Relaxed structures: Ga4AlAs2Sb3

One point defect at a time was put into Ga4AlAs2Sb3: Ga vacancy (next to 1 As and 3 Sb); Sb vacancy (next to 4 Ga). The perfect cell has 30 atoms. Its lattice was held, and the atoms relaxed.

Ga4AlAs2Sb3 (Cm), relaxed in r2SCAN (VASP):
{"group": "Cm", "cell": {"a": 7.292, "b": 21.028, "c": 4.217, "beta": 125.33}, "sites": [["Al", "2a", 0.0161, 0.5, 0.0161], ["As", "4b", 0.2509, 0.4028, 0.2508], ["Ga", "4b", 0.0118, 0.3072, 0.0119], ["Ga", "4b", 0.4805, 0.3995, 0.9803], ["Sb", "2a", 0.2479, 0, 0.248], ["Sb", "4b", 0.2497, 0.2004, 0.2499]]}

Ga4AlAs2Sb3 (Cm), relaxed in PBEsol (VASP):
{"group": "Cm", "cell": {"a": 7.274, "b": 20.977, "c": 4.208, "beta": 125.35}, "sites": [["Al", "2a", 0.0156, 0.5, 0.0154], ["As", "4b", 0.2518, 0.4026, 0.2518], ["Ga", "4b", 0.0117, 0.3073, 0.0117], ["Ga", "4b", 0.4805, 0.3992, 0.9805], ["Sb", "2a", 0.2468, 0, 0.2467], ["Sb", "4b", 0.2498, 0.2006, 0.2499]]}

A neutral Ga vacancy (next to 1 As and 3 Sb) in Ga4AlAs2Sb3 (Cm), 30-atom cell, relaxed in r2SCAN (VASP):
29
Lattice="-4.2175 0 -5.9491 -8.4349 0 5.9491 2.1087 10.514 2.9746" pbc="T T T"
Ga -2.071 8.375 -2.858
Sb -4.201 4.199 -1.47
As -4.202 8.45 -1.492
Ga -8.516 6.456 -0.051
Al -4.205 10.498 -0.093
Ga 0.004 2.187 0.048
Ga -4.128 6.446 -0.046
Ga -8.435 2.122 0.096
Ga -4.204 2.106 0.143
Sb -10.796 6.281 1.39
Sb -1.828 6.283 1.356
As -2.086 2.043 1.494
As -10.538 2.077 1.483
As -6.345 2.057 1.497
Sb -6.333 6.308 1.512
Sb -6.338 10.498 1.508
Sb -2.084 10.499 1.514
Ga -10.48 4.109 2.927
Ga -2.075 4.108 2.855
Ga -6.401 4.066 2.953
Ga -2.079 8.331 3.06
Ga -6.423 8.399 3.152
Sb -4.218 4.238 4.433
As -4.238 8.439 4.427
Sb -8.465 0.003 4.46
Sb -8.43 4.487 4.647
As -8.472 8.267 4.579
Al -8.452 10.449 5.748
Al -4.228 10.498 5.829

A neutral Ga vacancy (next to 1 As and 3 Sb) in Ga4AlAs2Sb3 (Cm), 30-atom cell, relaxed in PBEsol (VASP):
29
Lattice="-4.2084 0 -5.9328 -8.4169 0 5.9328 2.1042 10.4886 2.9664" pbc="T T T"
Ga -2.056 8.326 -2.852
Sb -4.187 4.203 -1.481
As -4.196 8.415 -1.505
Al -4.204 10.468 -0.101
Ga -8.507 6.436 -0.03
Ga -4.118 6.43 -0.03
Ga -8.419 2.125 0.098
Ga -4.206 2.119 0.139
Ga 0.014 2.211 0.051
Sb -1.769 6.271 1.28
As -2.083 2.046 1.481
As -10.508 2.077 1.494
As -6.334 2.061 1.502
Sb -6.319 6.285 1.507
Sb -6.326 10.46 1.524
Sb -2.079 10.478 1.51
Ga -2.073 4.126 2.823
Ga -10.429 4.134 2.917
Ga -6.404 4.067 2.968
Ga -2.079 8.291 3.026
Ga -6.423 8.359 3.162
Sb -4.2 4.235 4.419
As -4.223 8.397 4.405
Sb -8.441 0.003 4.469
As -8.459 8.157 4.615
Sb -8.415 4.559 4.688
Al -8.425 10.398 5.732
Al -4.218 10.461 5.809
Sb -6.624 6.267 7.261

A neutral Sb vacancy (next to 4 Ga) in Ga4AlAs2Sb3 (Cm), 30-atom cell, relaxed in r2SCAN (VASP):
29
Lattice="-4.2175 0 -5.9491 -8.4349 0 5.9491 2.1087 10.514 2.9746" pbc="T T T"
Ga -2.128 8.403 -2.853
Sb -3.993 4.177 -1.574
Sb -4.219 0.032 -1.474
As -4.231 8.445 -1.489
Ga -8.461 6.446 -0.15
Ga -4.23 6.373 -0.123
Al -4.211 10.502 -0.112
Ga -8.474 2.094 0.04
Ga -4.249 2.178 0.13
Ga -0.012 2.21 0.123
Ga 0.059 6.74 0.239
As -6.408 2.075 1.443
Sb -6.379 6.219 1.44
Sb -6.365 10.501 1.418
As -10.482 2.111 1.505
As -2.145 2.061 1.485
Sb -2.156 6.256 1.506
Sb -10.419 6.199 1.597
Al -6.366 0 2.791
Al -10.546 0.03 2.859
Ga -6.848 4.021 2.957
Ga -2.108 4.024 2.977
Ga -6.325 8.367 2.985
Ga -2.112 8.42 3.072
Ga -9.819 3.944 3.169
Sb -4.442 4.195 4.383
As -8.409 8.456 4.442
As -4.252 8.457 4.388
Sb -8.424 0.043 4.469

A neutral Sb vacancy (next to 4 Ga) in Ga4AlAs2Sb3 (Cm), 30-atom cell, relaxed in PBEsol (VASP):
29
Lattice="-4.2084 0 -5.9328 -8.4169 0 5.9328 2.1042 10.4886 2.9664" pbc="T T T"
Ga -2.124 8.373 -2.848
Sb -3.969 4.173 -1.595
Sb -4.21 0.039 -1.465
As -4.224 8.424 -1.486
Ga -8.454 6.427 -0.139
Ga -4.23 6.351 -0.129
Al -4.199 10.487 -0.116
Ga -8.468 2.091 0.049
Ga -4.245 2.192 0.122
Ga -0.021 2.261 0.074
Ga 0.067 6.692 0.24
As -6.398 2.08 1.437
Sb -6.37 6.189 1.441
Sb -6.353 10.479 1.415
As -10.476 2.137 1.503
As -2.138 2.067 1.459
Sb -2.16 6.237 1.499
Sb -10.394 6.147 1.622
Al -10.528 0.035 2.843
Al -6.355 0 2.78
Ga -6.83 4.005 2.971
Ga -2.106 4.013 2.965
Ga -6.312 8.342 2.974
Ga -2.103 8.397 3.061
Ga -9.744 3.909 3.218
Sb -4.435 4.186 4.374
As -8.388 8.424 4.428
As -4.243 8.428 4.372
Sb -8.408 0.049 4.462
